Relaxed structures: La2OSeF2

In La2OSeF2, one Se atom in 6 was replaced by As or I. All runs used one cell of 36 atoms, in which the atoms and the lattice relaxed.

As substituting for Se in La2OSeF2 (R-3m), 1 in 6, spin-polarized, relaxed in r2SCAN:
36
Lattice="-0.0242 7.2025 0.0148 6.2013 3.5803 0.0296 -2.1207 -1.2244 -14.988" pbc="T T T"
F 1.995 1.152 -14.354
F 4.061 4.727 -14.308
F -0.101 4.776 -14.323
F -0.077 2.367 -13.406
F 1.988 5.952 -13.391
F 4.055 2.341 -13.326
La -0.062 -0.036 -13.237
La 1.983 3.559 -13.187
La 4.049 7.14 -13.172
As 2.047 1.182 -11.027
Se -0.051 4.816 -11.044
Se 4.121 4.75 -11.029
La -0.006 2.413 -8.959
La 4.129 2.384 -8.927
La 2.063 5.991 -8.944
O -0.002 -0.001 -8.349
O 2.058 3.602 -8.318
O 4.124 7.183 -8.303
O -0.013 2.395 -6.583
O 4.126 2.382 -6.57
O 2.043 5.994 -6.568
La -0.004 -0.002 -5.974
La 2.047 3.591 -5.949
La 4.109 7.18 -5.935
Se 2.051 1.184 -3.911
Se -0.028 4.797 -3.911
Se 4.116 4.779 -3.896
La -0.034 2.389 -1.798
La 4.113 2.375 -1.792
La 2.028 5.979 -1.784
F -0.02 -0.012 -1.606
F 2.04 3.581 -1.609
F 4.097 7.179 -1.594
F 2.049 1.183 -0.675
F -0.031 4.781 -0.664
F 4.101 4.785 -0.649

As substituting for Se in La2OSeF2 (R-3m), 1 in 6, spin-polarized, relaxed in PBEsol:
36
Lattice="0 7.1115 0 6.1587 3.5558 0 -2.0529 -1.1853 -14.8369" pbc="T T T"
F 2.053 1.185 -14.223
F 0 4.741 -14.196
F 4.106 4.741 -14.196
F -0.003 2.372 -13.243
F 4.109 2.372 -13.242
F 2.053 5.923 -13.243
La 0.005 0.003 -13.08
La 2.053 3.55 -13.08
La 4.101 7.114 -13.08
As 2.053 1.185 -10.927
Se 0 4.741 -10.944
Se 4.106 4.741 -10.944
La 0.003 2.369 -8.874
La 4.102 2.369 -8.874
La 2.053 5.93 -8.874
O -0.006 -0.004 -8.264
O 2.053 3.563 -8.264
O 4.112 7.108 -8.264
O 0.004 2.368 -6.517
O 4.102 2.368 -6.517
O 2.053 5.931 -6.517
La 0 0 -5.905
La 2.053 3.556 -5.905
La 4.106 7.111 -5.905
Se 2.051 1.184 -3.889
Se 0.001 4.74 -3.889
Se 4.106 4.743 -3.889
La 0 2.37 -1.796
La 4.106 2.37 -1.807
La 2.053 5.926 -1.796
F -0.001 0 -1.628
F 2.054 3.555 -1.628
F 4.106 7.112 -1.628
F 2.05 1.184 -0.677
F 0.002 4.74 -0.678
F 4.106 4.744 -0.678

I substituting for Se in La2OSeF2 (R-3m), 1 in 6, spin-polarized, relaxed in r2SCAN:
36
Lattice="-0.0001 7.2094 0 6.2433 3.6046 0.0001 -2.0812 -1.2016 -15.1077" pbc="T T T"
F 2.08 1.201 -14.472
F 0 4.807 -14.496
F 4.163 4.806 -14.496
F 0.044 2.378 -13.515
F 4.118 2.378 -13.515
F 2.081 6.058 -13.515
La -0.074 -0.042 -13.407
La 2.081 3.69 -13.403
La 4.236 7.167 -13.403
Se 0 4.807 -11.207
Se 4.162 4.806 -11.207
I 2.08 1.201 -11.14
La -0.111 2.467 -8.928
La 4.273 2.467 -8.928
La 2.081 5.88 -8.928
O 0.072 0.041 -8.409
O 2.081 3.522 -8.409
O 4.09 7.251 -8.409
O -0.006 2.406 -6.596
O 4.167 2.406 -6.596
O 2.081 6.002 -6.596
La -0.004 -0.002 -6.016
La 2.081 3.608 -6.016
La 4.166 7.208 -6.016
Se 2.083 1.203 -3.939
Se -0.003 4.808 -3.927
Se 4.162 4.803 -3.927
La -0.002 2.404 -1.887
La 2.081 6.006 -1.887
La 4.164 2.404 -1.819
F 0 0 -1.619
F 2.082 3.603 -1.619
F 4.161 7.211 -1.619
F 2.068 1.194 -0.694
F 0.013 4.799 -0.688
F 4.162 4.821 -0.688

I substituting for Se in La2OSeF2 (R-3m), 1 in 6, spin-polarized, relaxed in PBEsol:
36
Lattice="-0.0001 7.1373 0 6.1809 3.5686 0 -2.0604 -1.1895 -14.9338" pbc="T T T"
F 2.06 1.189 -14.301
F 0 4.759 -14.321
F 4.121 4.757 -14.321
F 0.044 2.354 -13.328
F 4.076 2.354 -13.326
F 2.061 5.998 -13.328
La -0.071 -0.041 -13.238
La 2.06 3.652 -13.234
La 4.193 7.096 -13.234
Se 0 4.759 -11.061
Se 4.121 4.758 -11.061
I 2.059 1.189 -11.002
La -0.106 2.44 -8.837
La 4.226 2.44 -8.837
La 2.06 5.825 -8.837
O 0.069 0.04 -8.32
O 2.06 3.489 -8.32
O 4.051 7.177 -8.32
O -0.005 2.382 -6.52
O 4.125 2.382 -6.52
O 2.06 5.942 -6.52
La -0.003 -0.002 -5.944
La 2.06 3.572 -5.943
La 4.123 7.136 -5.943
Se 2.063 1.191 -3.904
Se -0.003 4.76 -3.894
Se 4.121 4.754 -3.894
La -0.002 2.38 -1.876
La 2.06 5.945 -1.876
La 4.123 2.38 -1.81
F 0 0 -1.625
F 2.061 3.567 -1.63
F 4.12 7.139 -1.63
F 2.047 1.182 -0.689
F 0.014 4.749 -0.683
F 4.12 4.775 -0.683
